Relaxed structures from a DFT study of H on O's site in ZrO2 (P42/nmc)

They can include metastable forms and reference structures, such as a clean host or a free molecule. Learned potentials proposed many of the starting structures, and made any amorphous part.

A periodic cell (HO95Zr48, charge -1), relaxed in r2SCAN:
144
Lattice="0 -7.2017 10.4544 7.2017 -10.8025 0 7.2017 10.8025 0" pbc="T T T"
O 4.531 -6.316 0.279
O 8.096 -6.29 0.269
O 4.483 -2.674 0.278
O 8.101 -2.705 0.274
O 11.726 -2.673 0.273
O 4.504 0.907 0.275
O 8.111 0.909 0.291
O 11.694 0.908 0.261
O 4.478 4.488 0.279
O 8.1 4.523 0.295
O 8.096 8.099 0.26
H 7.054 -9.9 0.784
Zr 8.12 -8.3 1.182
Zr 0.913 -0.701 1.188
Zr 4.499 -4.494 1.301
Zr 8.101 -4.542 1.315
Zr 11.705 -4.493 1.3
Zr 4.478 -0.891 1.332
Zr 8.105 -0.912 1.307
Zr 11.737 -0.896 1.334
Zr 4.478 2.705 1.335
Zr 8.107 2.723 1.317
Zr 11.744 2.71 1.341
Zr 8.102 6.358 1.317
O 2.71 -4.513 2.338
O 6.287 -4.456 2.334
O 9.916 -4.463 2.332
O 6.292 -0.88 2.338
O 9.923 -0.879 2.336
O 6.293 2.703 2.339
O 9.926 2.7 2.341
O 6.293 6.285 2.335
O 9.884 -8.075 2.364
O 6.32 -8.024 2.374
O 13.511 -0.954 2.368
O 2.691 -0.898 2.363
O 8.12 -9.899 2.838
O 4.499 -6.279 2.891
O 8.107 -6.149 2.935
O 0.906 -2.792 2.915
O 4.495 -2.687 2.892
O 8.103 -2.658 2.898
O 11.701 -2.703 2.887
O 4.502 0.916 2.889
O 8.109 0.912 2.897
O 11.729 0.913 2.882
O 4.497 4.508 2.888
O 8.105 4.477 2.931
Zr 6.317 -9.889 3.904
Zr 2.709 -6.284 3.933
Zr 6.316 -6.305 3.907
Zr 9.89 -6.297 3.912
Zr 2.685 -2.687 3.911
Zr 6.299 -2.701 3.922
Zr 9.903 -2.696 3.918
Zr 13.518 -2.674 3.903
Zr 2.713 0.907 3.909
Zr 6.313 0.911 3.922
Zr 9.909 0.915 3.921
Zr 6.292 4.52 3.931
O 6.307 -11.679 4.959
O 6.304 -8.1 4.964
O 9.908 -8.096 4.96
O 2.698 -4.487 4.962
O 6.302 -4.493 4.959
O 9.906 -4.491 4.956
O 13.501 -4.488 4.954
O 2.699 -0.891 4.962
O 6.308 -0.891 4.953
O 9.895 -0.887 4.95
O 6.303 2.709 4.953
O 9.896 2.71 4.958
O 4.493 -9.89 5.499
O 8.107 -9.89 5.47
O 4.492 -6.296 5.503
O 8.103 -6.303 5.519
O 11.71 -6.292 5.501
O 0.894 -2.682 5.508
O 4.508 -2.692 5.511
O 8.104 -2.695 5.507
O 11.698 -2.68 5.503
O 4.502 0.904 5.498
O 8.1 0.913 5.5
O 8.099 4.514 5.576
Zr 8.1 -11.683 6.529
Zr 4.497 -8.089 6.543
Zr 8.096 -8.103 6.535
Zr 11.688 -8.096 6.526
Zr 4.497 -4.497 6.54
Zr 8.094 -4.493 6.534
Zr 11.694 -4.484 6.523
Zr 4.494 -0.895 6.538
Zr 8.098 -0.894 6.529
Zr 11.699 -0.884 6.537
Zr 0.892 -4.468 6.551
Zr 8.095 2.698 6.554
O 6.3 -11.692 7.567
O 9.896 -11.692 7.568
O 2.699 -8.085 7.573
O 6.302 -8.119 7.572
O 9.892 -8.109 7.569
O 2.697 -4.505 7.572
O 6.301 -4.469 7.572
O 9.893 -4.479 7.567
O 13.487 -4.508 7.561
O 6.299 -0.891 7.566
O 9.897 -0.894 7.564
O 6.283 2.721 7.559
O 8.096 -13.495 8.102
O 4.491 -9.899 8.123
O 8.098 -9.904 8.104
O 4.537 -6.296 8.107
O 8.09 -6.293 8.12
O 11.656 -6.296 8.102
O 4.49 -2.689 8.126
O 8.099 -2.683 8.125
O 11.703 -2.691 8.12
O 4.499 0.904 8.117
O 8.097 0.908 8.097
O 0.876 -6.302 8.272
Zr 6.298 -9.886 9.15
Zr 9.897 -9.891 9.148
Zr 9.9 -2.702 9.148
Zr 6.31 -13.48 9.156
Zr 2.68 -9.908 9.162
Zr 2.707 -6.298 9.176
Zr 6.297 -6.292 9.163
Zr 9.871 -6.291 9.167
Zr 13.414 -6.299 9.155
Zr 2.68 -2.686 9.164
Zr 6.296 -2.705 9.151
Zr 6.31 0.884 9.152
O 6.373 -15.295 10.153
O 6.279 -11.685 10.179
O 9.925 -11.687 10.181
O 2.638 -8.112 10.183
O 6.316 -8.095 10.185
O 9.885 -8.098 10.179
O 13.57 -8.105 10.151
O 2.633 -4.485 10.183
O 6.313 -4.493 10.188
O 9.886 -4.488 10.183
O 6.274 -0.906 10.18
O 9.929 -0.905 10.182

A periodic cell (HO95Zr48, charge -3), relaxed in r2SCAN:
144
Lattice="0 -7.2017 10.4544 7.2017 -10.8025 0 7.2017 10.8025 0" pbc="T T T"
O 8.105 -6.332 0.219
O 4.407 -6.262 0.311
O 8.124 -2.755 0.285
O 11.74 -2.683 0.276
O 4.496 -2.645 0.279
O 4.646 0.89 0.29
O 8.17 0.884 0.313
O 11.622 0.88 0.287
O 4.672 4.494 0.34
O 8.141 4.54 0.296
O 8.115 8.137 0.268
H 6.976 -9.893 0.774
Zr 8.111 -8.364 1.055
Zr 0.918 -0.688 1.199
Zr 8.092 -4.577 1.315
Zr 4.465 -4.468 1.299
Zr 11.712 -4.51 1.294
Zr 4.452 -0.864 1.33
Zr 8.093 -0.923 1.289
Zr 11.721 -0.896 1.326
Zr 8.089 2.715 1.285
Zr 11.743 2.715 1.339
Zr 8.089 6.38 1.298
Zr 4.405 2.684 1.373
O 2.695 -4.517 2.342
O 9.911 -4.463 2.318
O 6.269 -4.442 2.309
O 13.501 -0.978 2.346
O 6.271 -0.882 2.325
O 9.915 -0.894 2.336
O 6.29 2.677 2.325
O 9.898 2.687 2.341
O 6.286 6.273 2.338
O 6.321 -8.041 2.401
O 9.834 -8.027 2.415
O 2.677 -0.954 2.362
O 8.095 -9.937 2.843
O 4.489 -6.291 2.899
O 0.887 -2.833 2.93
O 4.477 -2.702 2.91
O 8.089 -2.669 2.904
O 11.69 -2.715 2.902
O 4.454 0.915 2.897
O 8.091 0.873 2.899
O 11.719 0.903 2.891
O 4.477 4.5 2.911
O 8.087 4.473 2.896
O 8.08 -6.078 2.955
Zr 6.307 -9.863 3.903
Zr 2.68 -6.31 3.907
Zr 6.296 -6.325 3.907
Zr 9.868 -6.314 3.914
Zr 2.671 -2.696 3.919
Zr 6.282 -2.728 3.917
Zr 9.895 -2.717 3.913
Zr 13.499 -2.674 3.905
Zr 2.664 0.925 3.923
Zr 6.299 0.889 3.91
Zr 9.889 0.893 3.907
Zr 6.29 4.502 3.907
O 6.307 -11.675 4.941
O 2.653 -0.888 4.95
O 6.245 -0.919 4.939
O 9.905 -0.913 4.946
O 6.297 2.692 4.928
O 9.848 2.691 4.941
O 6.289 -8.095 4.985
O 9.879 -8.094 4.988
O 2.665 -4.514 4.968
O 6.24 -4.507 4.951
O 9.911 -4.495 4.963
O 13.49 -4.505 4.961
O 4.476 -9.894 5.501
O 8.089 -9.871 5.48
O 4.446 -6.317 5.505
O 8.089 -6.299 5.525
O 11.703 -6.309 5.509
O 0.875 -2.694 5.496
O 4.436 -2.712 5.535
O 8.071 -2.716 5.503
O 11.721 -2.699 5.523
O 4.465 0.896 5.504
O 8.069 0.851 5.481
O 8.071 4.501 5.494
Zr 8.072 -11.687 6.52
Zr 11.68 -8.101 6.541
Zr 0.861 -4.494 6.492
Zr 4.471 -0.904 6.54
Zr 8.076 -0.92 6.542
Zr 11.675 -0.893 6.532
Zr 8.072 2.684 6.523
Zr 4.468 -8.097 6.558
Zr 8.087 -8.084 6.565
Zr 4.459 -4.527 6.564
Zr 8.087 -4.499 6.559
Zr 11.694 -4.52 6.554
O 6.271 -11.672 7.548
O 2.69 -8.221 7.535
O 6.277 -4.5 7.549
O 6.25 2.551 7.517
O 9.867 -11.714 7.555
O 6.273 -8.119 7.579
O 9.893 -8.123 7.586
O 2.611 -4.495 7.601
O 9.888 -4.495 7.562
O 13.524 -4.512 7.6
O 6.27 -0.942 7.552
O 9.884 -0.927 7.553
O 8.044 -13.42 8.059
O 4.486 -9.931 8.137
O 8.088 -9.911 8.108
O 0.853 -6.547 8.056
O 4.474 -6.277 8.105
O 8.091 -6.319 8.125
O 11.697 -6.284 8.106
O 8.085 -2.711 8.126
O 11.694 -2.71 8.133
O 4.465 0.834 8.132
O 8.08 0.84 8.097
O 4.456 -2.735 8.157
Zr 6.284 -13.489 9.147
Zr 2.656 -9.862 9.147
Zr 6.283 -9.901 9.149
Zr 6.249 -6.3 9.148
Zr 2.595 -2.737 9.132
Zr 6.289 0.918 9.135
Zr 9.881 -9.932 9.163
Zr 9.91 -6.31 9.175
Zr 2.533 -6.217 9.22
Zr 13.565 -6.218 9.22
Zr 6.264 -2.7 9.172
Zr 9.878 -2.684 9.179
O 13.581 -8.085 10.129
O 6.446 -4.508 10.135
O 6.095 -15.221 10.234
O 6.268 -11.707 10.173
O 9.964 -11.745 10.177
O 2.631 -8.068 10.169
O 6.396 -8.12 10.164
O 9.88 -8.143 10.175
O 9.879 -4.493 10.162
O 6.333 -0.877 10.169
O 9.908 -0.857 10.171
O 2.905 -4.437 10.261

A periodic cell (HO95Zr48, charge -2, atomic moments summing to 0.7 μB), relaxed in r2SCAN:
144
Lattice="0 -7.2017 10.4544 7.2017 -10.8025 0 7.2017 10.8025 0" pbc="T T T"
O 8.106 -6.332 0.245
O 8.107 8.123 0.248
O 4.483 -6.307 0.279
O 4.489 -2.685 0.277
O 8.101 -2.729 0.28
O 11.704 -2.688 0.271
O 4.564 0.895 0.274
O 8.101 0.898 0.293
O 11.64 0.892 0.267
O 4.506 4.492 0.28
O 8.097 4.521 0.28
H 6.948 -9.909 0.834
Zr 8.103 -8.378 1.134
Zr 0.905 -0.649 1.162
Zr 8.088 -4.578 1.304
Zr 4.487 -4.499 1.3
Zr 11.692 -4.501 1.297
Zr 4.445 -0.89 1.327
Zr 8.092 -0.923 1.3
Zr 11.737 -0.902 1.331
Zr 4.436 2.69 1.327
Zr 8.093 2.717 1.301
Zr 11.748 2.699 1.328
Zr 8.091 6.369 1.3
O 2.702 -4.535 2.326
O 6.274 -4.465 2.325
O 9.905 -4.467 2.322
O 6.276 -0.888 2.328
O 9.913 -0.888 2.329
O 6.276 2.683 2.326
O 9.912 2.682 2.329
O 6.278 6.264 2.32
O 9.864 -8.053 2.377
O 6.309 -8.031 2.385
O 13.509 -0.981 2.373
O 2.668 -0.95 2.37
O 8.101 -9.913 2.868
O 4.488 -6.294 2.889
O 8.089 -6.12 2.943
O 0.891 -2.874 2.934
O 4.483 -2.705 2.893
O 8.089 -2.667 2.898
O 11.69 -2.717 2.891
O 4.47 0.898 2.886
O 8.093 0.894 2.895
O 11.723 0.895 2.883
O 4.484 4.507 2.889
O 8.091 4.462 2.898
Zr 6.307 -9.897 3.911
Zr 2.69 -6.301 3.911
Zr 6.302 -6.327 3.903
Zr 9.876 -6.322 3.903
Zr 2.674 -2.693 3.907
Zr 6.284 -2.717 3.913
Zr 9.89 -2.712 3.911
Zr 13.504 -2.681 3.899
Zr 2.688 0.898 3.914
Zr 6.294 0.894 3.908
Zr 9.895 0.897 3.907
Zr 6.287 4.504 3.908
O 13.487 -4.507 4.947
O 6.288 -0.907 4.942
O 9.888 -0.903 4.943
O 6.29 2.695 4.939
O 9.879 2.696 4.945
O 6.294 -11.691 4.965
O 6.293 -8.113 4.975
O 9.89 -8.111 4.968
O 2.686 -4.508 4.955
O 6.283 -4.506 4.954
O 9.896 -4.503 4.95
O 2.688 -0.899 4.966
O 4.477 -9.901 5.501
O 8.095 -9.902 5.486
O 4.477 -6.311 5.503
O 8.09 -6.318 5.518
O 11.695 -6.309 5.5
O 0.886 -2.691 5.508
O 4.489 -2.707 5.513
O 8.09 -2.711 5.502
O 11.691 -2.698 5.505
O 4.492 0.894 5.498
O 8.086 0.893 5.489
O 8.086 4.501 5.508
Zr 8.088 -11.698 6.535
Zr 4.483 -8.1 6.545
Zr 8.086 -8.111 6.545
Zr 11.683 -8.106 6.532
Zr 0.879 -4.498 6.522
Zr 4.483 -4.514 6.541
Zr 8.084 -4.51 6.532
Zr 11.686 -4.507 6.527
Zr 4.482 -0.909 6.535
Zr 8.086 -0.908 6.52
Zr 11.685 -0.898 6.533
Zr 8.081 2.696 6.523
O 6.279 2.687 7.549
O 6.285 -11.702 7.565
O 9.885 -11.71 7.568
O 2.679 -8.113 7.561
O 6.287 -8.128 7.573
O 9.887 -8.121 7.57
O 2.671 -4.503 7.571
O 6.289 -4.486 7.562
O 9.883 -4.491 7.558
O 13.489 -4.502 7.559
O 6.287 -0.901 7.554
O 9.883 -0.901 7.554
O 8.082 -13.497 8.099
O 4.482 -9.909 8.125
O 8.089 -9.915 8.111
O 0.864 -6.332 8.117
O 4.514 -6.302 8.104
O 8.084 -6.309 8.117
O 11.666 -6.302 8.105
O 4.482 -2.702 8.126
O 8.087 -2.692 8.114
O 11.687 -2.697 8.117
O 4.484 0.888 8.116
O 8.084 0.892 8.09
Zr 6.29 -13.492 9.146
Zr 6.294 0.89 9.14
Zr 2.663 -9.902 9.156
Zr 6.287 -9.903 9.153
Zr 9.886 -9.903 9.156
Zr 2.64 -6.298 9.159
Zr 6.278 -6.304 9.165
Zr 9.882 -6.303 9.163
Zr 13.478 -6.294 9.168
Zr 2.666 -2.703 9.16
Zr 6.287 -2.707 9.151
Zr 9.882 -2.704 9.151
O 6.25 -15.284 10.168
O 6.28 -11.708 10.177
O 9.917 -11.709 10.177
O 2.686 -8.098 10.181
O 6.339 -8.118 10.171
O 9.862 -8.114 10.171
O 13.512 -8.111 10.152
O 2.731 -4.503 10.193
O 6.331 -4.494 10.168
O 9.86 -4.495 10.165
O 6.289 -0.896 10.168
O 9.91 -0.897 10.168

A periodic cell (HO95Zr48, atomic moments summing to 0.7 μB), relaxed in r2SCAN:
144
Lattice="0 -7.2017 10.4544 7.2017 -10.8025 0 7.2017 10.8025 0" pbc="T T T"
O 4.539 -6.325 0.279
O 8.101 -6.259 0.254
O 4.459 -2.671 0.277
O 8.101 -2.699 0.261
O 11.741 -2.674 0.276
H 0.867 0.902 0.323
O 4.474 0.903 0.263
O 8.101 0.903 0.274
O 11.729 0.901 0.263
O 4.458 4.476 0.278
O 8.103 4.503 0.284
O 8.103 8.062 0.261
Zr 8.11 -8.133 1.299
Zr 4.5 -4.498 1.305
Zr 8.103 -4.501 1.301
Zr 11.705 -4.5 1.307
Zr 0.9 -0.866 1.302
Zr 4.503 -0.892 1.332
Zr 8.102 -0.907 1.308
Zr 11.702 -0.896 1.329
Zr 4.508 2.698 1.332
Zr 8.106 2.707 1.317
Zr 11.705 2.697 1.331
Zr 8.102 6.306 1.312
O 2.694 -4.491 2.345
O 6.31 -4.508 2.338
O 9.895 -4.51 2.339
O 6.301 -0.9 2.345
O 9.902 -0.901 2.343
O 9.905 2.704 2.348
O 6.31 6.313 2.346
O 6.277 -8.1 2.373
O 9.935 -8.092 2.374
O 2.729 -0.906 2.375
O 13.473 -0.9 2.374
O 6.304 2.703 2.35
O 8.103 -9.902 2.825
O 4.494 -6.284 2.888
O 8.105 -6.335 2.869
O 0.898 -2.663 2.875
O 4.51 -2.718 2.888
O 8.101 -2.692 2.885
O 11.691 -2.717 2.886
O 4.517 0.902 2.89
O 8.103 0.9 2.89
O 11.687 0.901 2.89
O 4.517 4.522 2.887
O 8.105 4.495 2.921
Zr 6.296 -9.901 3.903
Zr 2.709 -6.292 3.94
Zr 6.308 -6.313 3.908
Zr 9.906 -6.316 3.909
Zr 2.697 -2.69 3.912
Zr 6.304 -2.705 3.926
Zr 9.896 -2.704 3.924
Zr 13.501 -2.685 3.914
Zr 2.707 0.894 3.906
Zr 6.312 0.904 3.937
Zr 9.893 0.904 3.936
Zr 6.302 4.513 3.941
O 6.301 -11.695 4.963
O 6.298 -8.106 4.961
O 9.909 -8.11 4.96
O 2.7 -4.492 4.961
O 6.305 -4.507 4.952
O 9.902 -4.505 4.952
O 13.503 -4.49 4.963
O 2.702 -0.898 4.965
O 6.313 -0.9 4.96
O 9.892 -0.9 4.96
O 6.307 2.705 4.967
O 9.896 2.704 4.966
O 4.497 -9.904 5.499
O 8.103 -9.902 5.465
O 4.498 -6.302 5.496
O 8.106 -6.307 5.49
O 11.704 -6.301 5.499
O 0.899 -2.698 5.494
O 4.509 -2.696 5.501
O 8.102 -2.704 5.502
O 11.697 -2.693 5.502
O 4.506 0.897 5.5
O 8.101 0.907 5.509
O 8.1 4.509 5.568
Zr 8.1 -11.697 6.525
Zr 4.507 -8.105 6.53
Zr 8.103 -8.112 6.52
Zr 11.698 -8.106 6.53
Zr 4.505 -4.496 6.527
Zr 8.102 -4.505 6.527
Zr 11.698 -4.495 6.527
Zr 4.5 -0.901 6.544
Zr 8.102 -0.903 6.538
Zr 11.703 -0.898 6.544
Zr 0.9 -4.477 6.557
Zr 8.102 2.695 6.564
O 6.304 -11.698 7.572
O 9.898 -11.701 7.571
O 2.713 -8.087 7.58
O 6.309 -8.111 7.568
O 9.897 -8.111 7.567
O 2.712 -4.51 7.575
O 6.306 -4.489 7.568
O 9.898 -4.49 7.568
O 13.492 -4.512 7.577
O 6.303 -0.899 7.575
O 9.9 -0.9 7.577
O 6.291 2.715 7.58
O 8.1 -13.508 8.101
O 4.492 -9.897 8.119
O 8.102 -9.905 8.097
O 4.534 -6.3 8.101
O 8.102 -6.299 8.106
O 11.672 -6.302 8.102
O 4.492 -2.701 8.122
O 8.101 -2.696 8.121
O 11.711 -2.701 8.121
O 4.508 0.903 8.119
O 8.103 0.908 8.11
O 0.9 -6.301 8.25
Zr 6.298 -9.895 9.137
Zr 9.905 -9.893 9.138
Zr 2.762 -6.299 9.138
Zr 13.444 -6.302 9.141
Zr 6.295 -2.707 9.144
Zr 9.908 -2.705 9.145
Zr 6.313 -13.503 9.167
Zr 2.688 -9.902 9.171
Zr 6.32 -6.3 9.153
Zr 9.885 -6.299 9.153
Zr 2.685 -2.695 9.166
Zr 6.313 0.897 9.169
O 6.405 -15.32 10.191
O 6.267 -11.684 10.18
O 9.934 -11.682 10.182
O 2.585 -8.079 10.192
O 6.301 -8.097 10.185
O 9.9 -8.097 10.185
O 13.609 -8.087 10.192
O 2.583 -4.518 10.187
O 6.301 -4.503 10.19
O 9.904 -4.503 10.188
O 6.268 -0.918 10.189
O 9.935 -0.915 10.186

A periodic cell (HO95Zr48, charge +3), relaxed in r2SCAN:
144
Lattice="0 -7.2017 10.4544 7.2017 -10.8025 0 7.2017 10.8025 0" pbc="T T T"
O 8.037 -6.136 0.235
O 8.091 -2.672 0.195
O 4.309 0.832 0.183
O 8.079 0.893 0.244
O 11.743 0.905 0.203
O 8.041 4.443 0.25
O 4.64 -6.384 0.255
O 4.166 -2.554 0.257
O 11.829 -2.619 0.259
O 4.38 4.44 0.257
O 8.11 7.973 0.281
Zr 4.473 -4.493 1.27
Zr 11.698 -4.502 1.282
Zr 8.092 -4.396 1.323
Zr 8.123 -0.895 1.298
Zr 11.665 -0.862 1.309
Zr 4.496 2.663 1.291
Zr 8.09 2.672 1.337
Zr 11.665 2.681 1.33
Zr 8.075 6.202 1.319
Zr 8.079 -7.868 1.373
Zr 4.577 -0.881 1.374
Zr 0.831 -1.121 1.484
O 9.911 -8.087 2.347
O 2.661 -4.457 2.342
O 6.3 -4.504 2.325
O 9.876 -4.534 2.324
O 2.711 -0.921 2.298
O 9.902 -0.889 2.346
O 6.275 2.674 2.336
O 6.255 -8.041 2.369
O 6.34 -0.892 2.373
O 13.415 -0.946 2.412
O 9.892 2.705 2.361
O 6.303 6.313 2.359
O 8.06 -9.913 2.605
O 8.092 -6.337 2.847
O 4.45 -6.236 2.84
O 4.534 -2.703 2.847
O 8.107 -2.688 2.848
O 4.504 0.88 2.846
O 4.516 4.519 2.848
O 11.659 -2.761 2.868
O 0.87 -2.656 2.915
O 8.105 0.914 2.884
O 11.688 0.919 2.854
O 8.087 4.479 2.894
Zr 2.66 0.9 3.834
Zr 6.296 -9.899 3.88
Zr 2.688 -6.279 3.943
Zr 6.241 -6.296 3.892
Zr 9.931 -6.294 3.902
Zr 2.737 -2.706 3.91
Zr 6.311 -2.684 3.924
Zr 9.894 -2.689 3.925
Zr 6.307 0.925 3.942
Zr 9.893 0.917 3.95
Zr 6.281 4.514 3.929
Zr 13.428 -2.708 3.954
O 6.305 -8.104 4.935
O 9.884 -8.117 4.916
O 6.283 -4.488 4.943
O 2.674 -0.886 4.907
O 6.293 -11.687 4.966
O 2.725 -4.482 4.964
O 9.908 -4.487 4.95
O 13.481 -4.51 4.993
O 6.319 -0.885 4.973
O 9.891 -0.894 4.968
O 6.299 2.719 4.966
O 9.901 2.716 4.984
O 8.092 -9.903 5.352
O 4.519 -6.298 5.438
O 4.506 -9.895 5.467
O 8.103 -6.287 5.456
O 11.666 -6.302 5.451
O 0.889 -2.714 5.498
O 4.501 -2.662 5.458
O 8.091 -2.689 5.47
O 11.707 -2.681 5.48
O 4.494 0.901 5.457
O 8.102 0.928 5.515
O 8.114 4.525 5.548
Zr 8.108 -8.105 6.448
Zr 8.108 -11.701 6.473
Zr 4.518 -8.097 6.497
Zr 11.686 -8.112 6.492
Zr 4.551 -4.474 6.477
Zr 8.102 -4.497 6.491
Zr 11.671 -4.496 6.499
Zr 4.51 -0.876 6.528
Zr 8.082 -0.898 6.519
Zr 11.726 -0.879 6.541
Zr 0.87 -4.473 6.568
Zr 8.115 2.717 6.571
O 9.895 -11.715 7.545
O 9.883 -8.107 7.539
O 6.337 -4.417 7.547
O 6.333 -11.733 7.574
O 6.324 -8.117 7.551
O 2.759 -8.029 7.609
O 2.737 -4.518 7.563
O 9.877 -4.464 7.566
O 13.449 -4.491 7.602
O 6.304 -0.838 7.589
O 9.887 -0.796 7.587
O 6.261 2.763 7.577
O 8.115 -9.911 8.015
O 11.622 -6.275 8.034
O 4.61 -6.24 8.001
O 8.106 -13.549 8.109
O 4.517 -9.912 8.084
O 8.095 -6.29 8.072
O 4.491 -2.692 8.089
O 11.688 -2.663 8.096
O 8.108 -2.63 8.095
O 4.506 0.926 8.091
O 8.095 1.022 8.148
O 0.888 -6.275 8.216
Zr 13.386 -6.282 9.043
Zr 2.831 -6.154 8.972
Zr 2.714 -10.031 9.116
Zr 6.343 -9.877 9.063
Zr 9.904 -9.875 9.084
Zr 6.343 -6.331 9.125
Zr 9.866 -6.304 9.124
Zr 9.898 -2.766 9.109
Zr 2.698 -2.658 9.148
Zr 6.294 -2.734 9.12
Zr 6.303 -13.494 9.161
Zr 6.293 0.892 9.179
H 1.22 -7.894 9.583
O 2.032 -7.811 10.129
O 6.601 -15.431 10.221
O 6.122 -11.602 10.161
O 9.985 -11.636 10.159
O 6.245 -8.11 10.204
O 9.909 -8.094 10.178
O 13.774 -7.972 10.228
O 6.202 -4.553 10.172
O 2.428 -4.543 10.2
O 9.904 -4.52 10.202
O 9.967 -1.006 10.181
O 6.215 -0.944 10.184

A periodic cell (HO95Zr48, charge +2, atomic moments summing to 0.7 μB), relaxed in r2SCAN:
144
Lattice="0 -7.2017 10.4544 7.2017 -10.8025 0 7.2017 10.8025 0" pbc="T T T"
O 8.1 -6.187 0.247
O 8.099 -2.673 0.219
H 0.9 0.899 0.229
O 4.454 0.901 0.215
O 8.1 0.902 0.248
O 11.746 0.899 0.215
O 4.606 -6.36 0.26
O 4.392 -2.639 0.259
O 11.81 -2.639 0.259
O 4.391 4.442 0.26
O 8.101 4.473 0.262
O 8.099 7.986 0.263
Zr 4.497 -4.499 1.28
Zr 11.705 -4.499 1.28
Zr 8.1 -4.415 1.303
Zr 4.514 -0.876 1.316
Zr 8.1 -0.89 1.299
Zr 11.687 -0.877 1.317
Zr 4.519 2.68 1.32
Zr 8.101 2.685 1.317
Zr 11.683 2.679 1.319
Zr 8.101 6.218 1.328
Zr 8.1 -7.898 1.385
Zr 0.898 -1.104 1.394
O 2.69 -4.491 2.345
O 6.31 -4.51 2.326
O 9.891 -4.51 2.326
O 6.298 -0.893 2.334
O 9.903 -0.893 2.334
O 6.299 2.693 2.347
O 9.902 2.691 2.347
O 6.31 6.311 2.346
O 6.275 -8.069 2.362
O 9.926 -8.068 2.361
O 2.724 -0.928 2.368
O 13.476 -0.931 2.369
O 8.1 -9.903 2.685
O 4.476 -6.277 2.861
O 8.1 -6.335 2.86
O 0.899 -2.663 2.878
O 4.517 -2.726 2.866
O 8.1 -2.686 2.853
O 11.683 -2.727 2.866
O 4.499 0.901 2.859
O 8.1 0.897 2.877
O 11.703 0.899 2.859
O 4.524 4.527 2.862
O 8.101 4.489 2.908
Zr 6.312 -9.911 3.88
Zr 2.708 -6.297 3.939
Zr 6.266 -6.3 3.914
Zr 9.935 -6.299 3.914
Zr 2.734 -2.705 3.93
Zr 6.303 -2.695 3.913
Zr 9.897 -2.695 3.913
Zr 13.467 -2.706 3.931
Zr 2.688 0.892 3.879
Zr 6.303 0.905 3.927
Zr 9.898 0.904 3.927
Zr 6.293 4.505 3.939
O 6.312 -11.698 4.948
O 6.301 -8.111 4.938
O 9.9 -8.111 4.937
O 6.292 -4.492 4.947
O 9.909 -4.491 4.947
O 2.687 -0.895 4.948
O 2.704 -4.505 4.971
O 13.497 -4.505 4.972
O 6.305 -0.898 4.954
O 9.896 -0.898 4.955
O 6.298 2.7 4.968
O 9.902 2.7 4.967
O 8.101 -9.905 5.392
O 4.51 -9.911 5.47
O 4.518 -6.305 5.464
O 8.101 -6.297 5.47
O 11.683 -6.305 5.464
O 0.899 -2.712 5.494
O 4.491 -2.688 5.478
O 8.1 -2.697 5.477
O 11.711 -2.687 5.478
O 4.489 0.892 5.47
O 8.1 0.908 5.499
O 8.1 4.503 5.571
Zr 8.1 -11.699 6.499
Zr 4.517 -8.117 6.503
Zr 8.101 -8.109 6.482
Zr 11.685 -8.117 6.503
Zr 4.518 -4.493 6.509
Zr 8.101 -4.499 6.507
Zr 11.684 -4.492 6.509
Zr 4.5 -0.892 6.535
Zr 8.101 -0.903 6.529
Zr 11.7 -0.892 6.536
Zr 0.899 -4.479 6.565
Zr 8.1 2.686 6.568
O 6.316 -8.125 7.546
O 9.886 -8.125 7.546
O 6.306 -11.728 7.562
O 9.894 -11.73 7.562
O 2.728 -8.076 7.585
O 2.728 -4.528 7.585
O 6.313 -4.477 7.561
O 9.888 -4.476 7.56
O 13.474 -4.528 7.586
O 6.304 -0.871 7.576
O 9.898 -0.872 7.577
O 6.271 2.726 7.586
O 4.563 -6.3 8.047
O 11.639 -6.301 8.047
O 8.1 -13.541 8.107
O 4.494 -9.896 8.098
O 8.101 -9.924 8.05
O 8.101 -6.304 8.082
O 4.495 -2.706 8.101
O 8.101 -2.676 8.1
O 11.707 -2.707 8.102
O 4.505 0.905 8.098
O 8.101 0.94 8.12
O 0.899 -6.304 8.248
Zr 6.306 -9.887 9.102
Zr 9.896 -9.887 9.102
Zr 2.8 -6.303 9.06
Zr 6.331 -6.299 9.134
Zr 9.871 -6.299 9.135
Zr 13.402 -6.303 9.061
Zr 6.297 -2.716 9.121
Zr 9.904 -2.715 9.122
Zr 6.305 -13.504 9.157
Zr 2.696 -9.903 9.164
Zr 2.693 -2.702 9.157
Zr 6.304 0.9 9.164
O 6.532 -15.398 10.218
O 6.235 -11.661 10.162
O 9.965 -11.66 10.162
O 6.285 -8.096 10.173
O 9.915 -8.097 10.174
O 2.466 -8.009 10.223
O 13.737 -8.007 10.222
O 2.462 -4.597 10.216
O 6.283 -4.508 10.187
O 9.918 -4.508 10.186
O 6.234 -0.941 10.178
O 9.965 -0.94 10.179
